Relaxed structures: Sn

In pure Sn, every Sn atom was replaced by Al, Si or Pb. Each began in the structure of Sn, and the atoms and the lattice relaxed within its symmetry.

Sn (I41/amd), relaxed in PW91 (GPAW):
{"group": "I4_1/amd", "origin": 2, "cell": {"a": 5.924, "c": 3.222}, "sites": [["Sn", "4a", 0, 0.25, 0.875]]}

Al (I41/amd), unstable to distortion according to a learned potential, relaxed in PBEsol (VASP):
{"group": "I4_1/amd", "origin": 2, "cell": {"a": 5.248, "c": 2.726}, "sites": [["Al", "4a", 0, 0.25, 0.875]]}

Al (I41/amd), unstable to distortion according to a learned potential, relaxed in PW91 (GPAW):
{"group": "I4_1/amd", "origin": 2, "cell": {"a": 5.302, "c": 2.748}, "sites": [["Al", "4a", 0, 0.25, 0.875]]}

Si (I41/amd), relaxed in PW91 (GPAW):
{"group": "I4_1/amd", "origin": 2, "cell": {"a": 4.845, "c": 2.641}, "sites": [["Si", "4a", 0, 0.25, 0.875]]}

Pb (I41/amd), unstable to distortion according to a learned potential, relaxed in PBEsol (VASP):
{"group": "I4_1/amd", "origin": 2, "cell": {"a": 6.145, "c": 3.299}, "sites": [["Pb", "4a", 0, 0.25, 0.875]]}

Pb (I41/amd), unstable to distortion according to a learned potential, relaxed in PW91 (GPAW):
{"group": "I4_1/amd", "origin": 2, "cell": {"a": 6.261, "c": 3.361}, "sites": [["Pb", "4a", 0, 0.25, 0.875]]}

Pb (I41/amd), unstable to distortion according to a learned potential, relaxed in r2SCAN (VASP):
{"group": "I4_1/amd", "origin": 2, "cell": {"a": 6.184, "c": 3.338}, "sites": [["Pb", "4a", 0, 0.25, 0.875]]}
